Relaxed structures: VRh

In VRh, every Rh atom was replaced by Co, Ni, Ru or Pt. Each began in the structure of VRh, and the atoms and the lattice relaxed within its symmetry.

VRh (Cmmm), relaxed in PBEsol (our DFT code):
{"group": "Cmmm", "cell": {"a": 5.766, "b": 6.617, "c": 2.757}, "sites": [["Rh", "4j", 0, 0.286, 0.5], ["V", "4g", 0.2039, 0, 0]]}

VRh (Cmmm), relaxed in WC (GPAW):
{"group": "Cmmm", "cell": {"a": 5.805, "b": 6.645, "c": 2.765}, "sites": [["Rh", "4j", 0, 0.2863, 0.5], ["V", "4g", 0.2041, 0, 0]]}

VRh (Cmmm), relaxed in vdW-DF2 (VASP):
{"group": "Cmmm", "cell": {"a": 5.951, "b": 6.873, "c": 2.853}, "sites": [["Rh", "4j", 0, 0.2851, 0.5], ["V", "4g", 0.2026, 0, 0]]}

VCo (Cmmm), spin-polarized, relaxed in PBEsol (our DFT code):
{"group": "Cmmm", "cell": {"a": 5.65, "b": 6.157, "c": 2.601}, "sites": [["Co", "4j", 0, 0.2903, 0.5], ["V", "4g", 0.2157, 0, 0]]}

VNi (Cmmm), unstable to distortion according to a learned potential, relaxed in WC (GPAW):
{"group": "Cmmm", "cell": {"a": 6.007, "b": 6.239, "c": 2.497}, "sites": [["Ni", "4h", 0.2016, 0.5, 0.5], ["V", "4i", 0, 0.2074, 0]]}

VNi (Cmmm), unstable to distortion according to a learned potential, relaxed in vdW-DF2 (VASP):
{"group": "Cmmm", "cell": {"a": 6.214, "b": 6.318, "c": 2.606}, "sites": [["Ni", "4j", 0, 0.2999, 0.5], ["V", "4g", 0.2012, 0, 0]]}

VNi (Cmmm), unstable to distortion according to a learned potential, relaxed in HSE06 (our DFT code) (doubtful: it relaxed to a cell whose proportions differ from the given one's by over 8%):
{"group": "Cmmm", "cell": {"a": 5.919, "b": 6.221, "c": 2.536}, "sites": [["Ni", "4j", 0, 0.2988, 0.5], ["V", "4g", 0.1996, 0, 0]]}

VNi (Cmmm), unstable to distortion according to a learned potential, relaxed in HISS (our DFT code) (doubtful: it relaxed to a cell whose proportions differ from the given one's by over 8%):
{"group": "Cmmm", "cell": {"a": 5.838, "b": 6.282, "c": 2.526}, "sites": [["Ni", "4j", 0, 0.2973, 0.5], ["V", "4g", 0.2019, 0, 0]]}

VNi (Cmmm), unstable to distortion according to a learned potential, relaxed in LDA (SIESTA):
{"group": "Cmmm", "cell": {"a": 5.958, "b": 6.117, "c": 2.47}, "sites": [["Ni", "4h", 0.2008, 0.5, 0.5], ["V", "4i", 0, 0.2062, 0]]}

VRu (Cmmm), unstable to distortion according to a learned potential, relaxed in PBEsol (our DFT code):
{"group": "Cmmm", "cell": {"a": 5.868, "b": 6.172, "c": 2.904}, "sites": [["Ru", "4j", 0, 0.2673, 0.5], ["V", "4g", 0.2339, 0, 0]]}

VRu (Cmmm), unstable to distortion according to a learned potential, relaxed in r2SCAN (our DFT code):
{"group": "Cmmm", "cell": {"a": 5.891, "b": 6.197, "c": 2.926}, "sites": [["Ru", "4j", 0, 0.2661, 0.5], ["V", "4g", 0.2356, 0, 0]]}

VRu (Cmmm), unstable to distortion according to a learned potential, relaxed in HSE06 (our DFT code):
{"group": "Cmmm", "cell": {"a": 5.809, "b": 6.3, "c": 2.883}, "sites": [["Ru", "4j", 0, 0.2716, 0.5], ["V", "4g", 0.232, 0, 0]]}

VRu (Cmmm), unstable to distortion according to a learned potential, relaxed in HISS (our DFT code):
{"group": "Cmmm", "cell": {"a": 5.783, "b": 6.284, "c": 2.88}, "sites": [["Ru", "4j", 0, 0.2716, 0.5], ["V", "4g", 0.2319, 0, 0]]}

VPt (Cmmm), unstable to distortion according to a learned potential, relaxed in PBEsol (our DFT code):
{"group": "Cmmm", "cell": {"a": 6.225, "b": 6.62, "c": 2.7}, "sites": [["Pt", "4j", 0, 0.2956, 0.5], ["V", "4g", 0.1931, 0, 0]]}

VPt (Cmmm), unstable to distortion according to a learned potential, relaxed in r2SCAN (our DFT code):
{"group": "Cmmm", "cell": {"a": 6.212, "b": 6.707, "c": 2.715}, "sites": [["Pt", "4j", 0, 0.2957, 0.5], ["V", "4g", 0.1925, 0, 0]]}

VPt (Cmmm), unstable to distortion according to a learned potential, relaxed in HSE06 (our DFT code):
{"group": "Cmmm", "cell": {"a": 6.18, "b": 6.704, "c": 2.699}, "sites": [["Pt", "4j", 0, 0.2953, 0.5], ["V", "4g", 0.1925, 0, 0]]}

VPt (Cmmm), unstable to distortion according to a learned potential, relaxed in HISS (our DFT code):
{"group": "Cmmm", "cell": {"a": 6.152, "b": 6.708, "c": 2.688}, "sites": [["Pt", "4j", 0, 0.2946, 0.5], ["V", "4g", 0.1936, 0, 0]]}

VNi (Cmmm), held on the lattice of VRh, relaxed in PBEsol (our DFT code):
{"group": "Cmmm", "cell": {"a": 5.766, "b": 6.617, "c": 2.757}, "sites": [["Ni", "4j", 0, 0.297, 0.5], ["V", "4g", 0.2061, 0, 0]]}

VNi (Cmmm), held on the lattice of VRh, relaxed in r2SCAN (our DFT code):
{"group": "Cmmm", "cell": {"a": 5.729, "b": 6.693, "c": 2.791}, "sites": [["Ni", "4j", 0, 0.2954, 0.5], ["V", "4g", 0.2067, 0, 0]]}

VNi (Cmmm), held on the lattice of VRh, relaxed in HSE06 (our DFT code):
{"group": "Cmmm", "cell": {"a": 5.64, "b": 6.666, "c": 2.813}, "sites": [["Ni", "4j", 0, 0.2938, 0.5], ["V", "4g", 0.2054, 0, 0]]}

VNi (Cmmm), held on the lattice of VRh, relaxed in HISS (our DFT code):
{"group": "Cmmm", "cell": {"a": 5.595, "b": 6.643, "c": 2.822}, "sites": [["Ni", "4j", 0, 0.2971, 0.5], ["V", "4g", 0.1991, 0, 0]]}
